Relaxed structures: Na3TlI4

The amount of Te in Na3TlI4 was varied, by putting it in place of one I atom (next to 5 Na and 1 Tl) in cells of 32, 16 and 8 atoms. In each cell the atoms and the lattice relaxed.

Na3TlI4 (Cmmm), relaxed in PBEsol (GPAW):
{"group": "Cmmm", "cell": {"a": 9.308, "b": 13.111, "c": 4.609}, "sites": [["I", "4h", 0.2338, 0, 0.5], ["I", "4i", 0, 0.2422, 0], ["Na", "2a", 0, 0, 0], ["Na", "4f", 0.25, 0.25, 0.5], ["Tl", "2b", 0, 0.5, 0]]}

Na3TlI4 (Cmmm), relaxed in SCAN (VASP):
{"group": "Cmmm", "cell": {"a": 9.376, "b": 13.214, "c": 4.64}, "sites": [["I", "4h", 0.2314, 0, 0.5], ["I", "4i", 0, 0.241, 0], ["Na", "2a", 0, 0, 0], ["Na", "4f", 0.25, 0.25, 0.5], ["Tl", "2b", 0, 0.5, 0]]}

Te substituting for I (next to 5 Na and 1 Tl) in Na3TlI4 (Cmmm), 6.25% Te, spin-polarized, relaxed in r2SCAN (VASP):
{"group": "Imm2", "cell": {"a": 9.422, "b": 18.589, "c": 13.214}, "sites": [["I", "2a", 0, 0, 0.238], ["I", "2a", 0, 0, 0.7561], ["I", "2b", 0, 0.5, 0.2585], ["I", "4d", 0, 0.2479, 0.7584], ["I", "4d", 0, 0.248, 0.2396], ["I", "8e", 0.2281, 0.376, 0.0003], ["I", "8e", 0.2358, 0.1236, 0.9961], ["Na", "2a", 0, 0, 0.9974], ["Na", "2b", 0, 0.5, 0.0135], ["Na", "4d", 0, 0.2481, 0.9998], ["Na", "8e", 0.2459, 0.3779, 0.749], ["Na", "8e", 0.25, 0.3747, 0.2485], ["Te", "2b", 0, 0.5, 0.7478], ["Tl", "2a", 0, 0, 0.4968], ["Tl", "2b", 0, 0.5, 0.5222], ["Tl", "4d", 0, 0.2486, 0.4991]]}

Te substituting for I (next to 5 Na and 1 Tl) in Na3TlI4 (Cmmm), 6.25% Te, spin-polarized, relaxed in PBEsol (GPAW):
{"group": "Imm2", "cell": {"a": 9.279, "b": 18.401, "c": 13.05}, "sites": [["I", "2a", 0, 0, 0.2452], ["I", "2a", 0, 0, 0.7616], ["I", "2b", 0, 0.5, 0.7383], ["I", "4d", 0, 0.2471, 0.7595], ["I", "4d", 0, 0.2477, 0.2428], ["I", "8e", 0.2307, 0.3757, 0.9992], ["I", "8e", 0.2397, 0.123, 0.0039], ["Na", "2a", 0, 0, 0.0029], ["Na", "2b", 0, 0.5, 0.9894], ["Na", "4d", 0, 0.2482, 0.0011], ["Na", "8e", 0.2437, 0.3785, 0.2513], ["Na", "8e", 0.2492, 0.3743, 0.7509], ["Te", "2b", 0, 0.5, 0.2519], ["Tl", "2a", 0, 0, 0.5038], ["Tl", "2b", 0, 0.5, 0.4763], ["Tl", "4d", 0, 0.2481, 0.5012]]}

Te substituting for I (next to 5 Na and 1 Tl) in Na3TlI4 (Cmmm), 12.5% Te, spin-polarized, relaxed in r2SCAN (VASP):
16
Lattice="0.0005 0 9.2927 4.701 -6.5756 4.6466 4.701 6.5756 4.6466" pbc="T T T"
I 2.175 0.039 2.326
Na 4.701 -6.528 4.647
I 4.701 -3.362 4.647
Tl 4.701 0.052 4.647
I 4.701 3.46 4.647
Na 2.393 -3.277 7.008
Na 7.014 -3.281 7.009
I 2.175 0.041 6.967
Te 4.701 -3.219 9.293
Tl 4.701 -0.228 9.293
I 4.701 3.196 9.293
Na 4.701 6.435 9.293
Na 2.389 -3.281 11.577
Na 7.009 -3.277 11.578
I 7.228 0.041 11.619
I 7.228 0.039 16.26

Te substituting for I (next to 5 Na and 1 Tl) in Na3TlI4 (Cmmm), 12.5% Te, spin-polarized, relaxed in PBEsol (GPAW):
16
Lattice="0 0 9.1953 4.616 -6.4788 4.5977 4.616 6.4788 4.5977" pbc="T T T"
I 2.189 0.047 2.268
Na 4.616 -6.406 4.598
I 4.616 -3.277 4.598
Tl 4.616 0.073 4.598
I 4.616 3.419 4.598
I 2.189 0.047 6.927
Na 2.362 -3.211 6.953
Na 6.87 -3.211 6.953
Te 4.616 -3.241 9.195
Tl 4.616 -0.32 9.195
I 4.616 3.098 9.195
Na 4.616 6.351 9.195
Na 2.362 -3.211 11.438
Na 6.87 -3.211 11.438
I 7.043 0.047 11.463
I 7.043 0.047 16.123

Te substituting for I (next to 5 Na and 1 Tl) in Na3TlI4 (Cmmm), 25% Te, relaxed in r2SCAN (VASP):
8
Lattice="0 0 4.3891 4.8391 -6.5596 0 4.8391 6.5596 0" pbc="T T T"
Te 4.839 -3.304 0
Tl 4.839 -0.237 0
I 4.839 3.332 0
Na 4.839 6.535 0
Na 2.395 -3.246 2.195
I 2.282 0.083 2.195
I 7.396 0.083 2.195
Na 2.444 3.313 2.195

Te substituting for I (next to 5 Na and 1 Tl) in Na3TlI4 (Cmmm), 25% Te, relaxed in PBEsol (GPAW):
8
Lattice="0 0 4.301 4.8004 -6.4736 0 4.8004 6.4736 0" pbc="T T T"
Te 4.8 -3.279 0
Tl 4.8 -0.256 0
I 4.8 3.26 0
Na 4.8 6.436 0
Na 2.388 -3.177 2.151
Na 7.213 -3.177 2.151
I 2.31 0.097 2.151
I 7.291 0.097 2.151

Te substituting for I (next to 5 Na and 1 Tl) in Na3TlI4 (Cmmm), 25% Te, relaxed in SCAN (VASP):
8
Lattice="0 0 4.3789 4.8185 -6.5308 0 4.8185 6.5308 0" pbc="T T T"
Te 4.818 -3.294 0
Tl 4.818 -0.268 0
I 4.818 3.314 0
Na 4.818 6.483 0
Na 2.374 -3.208 2.189
Na 7.263 -3.208 2.189
I 2.27 0.091 2.189
I 7.367 0.091 2.189
